Crystal record: Re4Se5Te3 (P3m1)

Re4Se5Te3 was derived from W4Se5Te3 (P3m1; itself made from WSe2 by substitution) by replacing W by Re.

Method
VASP relaxed the cell in PBE+D3(BJ), with PBE PAW potentials (Se, Te, Re), a 450 eV cutoff, Gaussian smearing of 0.1 eV.

Computing times, on virtual CPUs of a shared server
Method | k-points | One run
PBE+D3(BJ) (VASP) | 10×10×1 | 7.1 min on 2 CPUs
One run is the wall time to compute the 12-atom cell from scratch, at fixed geometry with those k-points, plus any analysis of its bands, orbitals and charges, which differs between methods.

A machine-learned potential finds that this structure, once disturbed, distorts and gains at least 73 meV per atom. The density of states is a broadened average over interpolated bands, and can be 20% or more from the value at the Fermi level itself. The spins were started parallel, and another order may lie lower.

Structure
data_Re4Se5Te3
_symmetry_space_group_name_H-M 'P3m1'
_symmetry_Int_Tables_number 156
_cell_length_a 3.332
_cell_length_b 3.332
_cell_length_c 26.134
_cell_angle_alpha 90
_cell_angle_beta 90
_cell_angle_gamma 120
loop_
_atom_site_label
_atom_site_fract_x
_atom_site_fract_y
_atom_site_fract_z
Se1 0 0 0.563
Se2 0.3333 0.6667 0.801
Se3 0 0 0.6876
Se4 0.3333 0.6667 0.3115
Se5 0 0 0.1964
Te1 0.3333 0.6667 0.937
Te2 0 0 0.0603
Te3 0.3333 0.6667 0.4478
Re1 0.3333 0.6667 0.6258
Re2 0 0 0.8617
Re3 0.3333 0.6667 0.1357
Re4 0 0 0.3722

Properties
Property | PBE+D3(BJ)
Formation energy (eV/atom) | 0.029
Spin moment per atom (μB) | 0.04
Volume per atom (Å³) | 20.94
Density of states within 0.4 eV of E_F (states/eV per atom) | 0.78

It has no band gap in PBE+D3(BJ), and the states at the Fermi level are mainly Re d.

Stability
In PBE+D3(BJ) it is unstable against its elements.